Relaxed structures: CuSbF6

In CuSbF6, every Cu atom was replaced by Rb, Ag or Au. Each began in the structure of CuSbF6, and the atoms and the lattice relaxed within its symmetry.

CuSbF6 (R-3), spin-polarized, relaxed in r2SCAN (our DFT code):
{"group": "R-3", "cell": {"a": 5.398, "c": 14.134}, "sites": [["Cu", "3a", 0, 0, 0], ["F", "18f", 0.0145, 0.4094, 0.2461], ["Sb", "3b", 0, 0, 0.5]]}

RbSbF6 (R-3), relaxed in PBEsol (our DFT code):
{"group": "R-3", "cell": {"a": 6.331, "c": 16.397}, "sites": [["F", "18f", 0.0433, 0.7788, 0.5672], ["Rb", "3a", 0, 0, 0], ["Sb", "3b", 0, 0, 0.5]]}

RbSbF6 (R-3), relaxed in r2SCAN (our DFT code):
{"group": "R-3", "cell": {"a": 6.304, "c": 16.432}, "sites": [["F", "18f", 0.041, 0.7779, 0.5666], ["Rb", "3a", 0, 0, 0], ["Sb", "3b", 0, 0, 0.5]]}

RbSbF6 (R-3), relaxed in HSE06 (our DFT code):
{"group": "R-3", "cell": {"a": 6.668, "c": 16.351}, "sites": [["F", "18f", 0.0665, 0.5463, 0.2334], ["Rb", "3a", 0, 0, 0], ["Sb", "3b", 0, 0, 0.5]]}

RbSbF6 (R-3), relaxed in BLYP (SIESTA) (doubtful: it relaxed to a cell whose proportions differ from the given one's by over 8%):
{"group": "R-3", "cell": {"a": 6.009, "c": 16.9}, "sites": [["F", "18f", 0.0363, 0.2836, 0.4324], ["Rb", "3a", 0, 0, 0], ["Sb", "3b", 0, 0, 0.5]]}

AgSbF6 (R-3), relaxed in r2SCAN (our DFT code) (doubtful: it relaxed to a cell whose proportions differ from the given one's by over 8%):
{"group": "R-3", "cell": {"a": 5.275, "c": 15.735}, "sites": [["Ag", "3a", 0, 0, 0], ["F", "18f", 0.0125, 0.7137, 0.4298], ["Sb", "3b", 0, 0, 0.5]]}

AgSbF6 (R-3), relaxed in HISS (our DFT code):
{"group": "R-3", "cell": {"a": 5.999, "c": 15.214}, "sites": [["Ag", "3a", 0, 0, 0], ["F", "18f", 0.0489, 0.4558, 0.238], ["Sb", "3b", 0, 0, 0.5]]}

AgSbF6 (R-3), relaxed in HSE06 (our DFT code):
{"group": "R-3", "cell": {"a": 5.961, "c": 15.287}, "sites": [["Ag", "3a", 0, 0, 0], ["F", "18f", 0.0496, 0.6069, 0.2381], ["Sb", "3b", 0, 0, 0.5]]}

AgSbF6 (R-3), relaxed in BLYP (SIESTA):
{"group": "R-3", "cell": {"a": 5.69, "c": 15.739}, "sites": [["Ag", "3a", 0, 0, 0], ["F", "18f", 0.0045, 0.7184, 0.5728], ["Sb", "3b", 0, 0, 0.5]]}

AuSbF6 (R-3), unstable to distortion according to a learned potential, relaxed in HISS (our DFT code):
{"group": "R-3", "cell": {"a": 5.845, "c": 15.883}, "sites": [["Au", "3a", 0, 0, 0], ["F", "18f", 0.0494, 0.6162, 0.2351], ["Sb", "3b", 0, 0, 0.5]]}

AuSbF6 (R-3), unstable to distortion according to a learned potential, relaxed in HSE06 (our DFT code):
{"group": "R-3", "cell": {"a": 5.813, "c": 15.871}, "sites": [["Au", "3a", 0, 0, 0], ["F", "18f", 0.0375, 0.2824, 0.569], ["Sb", "3b", 0, 0, 0.5]]}

AuSbF6 (R-3), unstable to distortion according to a learned potential, relaxed in BLYP (SIESTA):
{"group": "R-3", "cell": {"a": 5.712, "c": 15.904}, "sites": [["Au", "3a", 0, 0, 0], ["F", "18f", 0.001, 0.2846, 0.5723], ["Sb", "3b", 0, 0, 0.5]]}
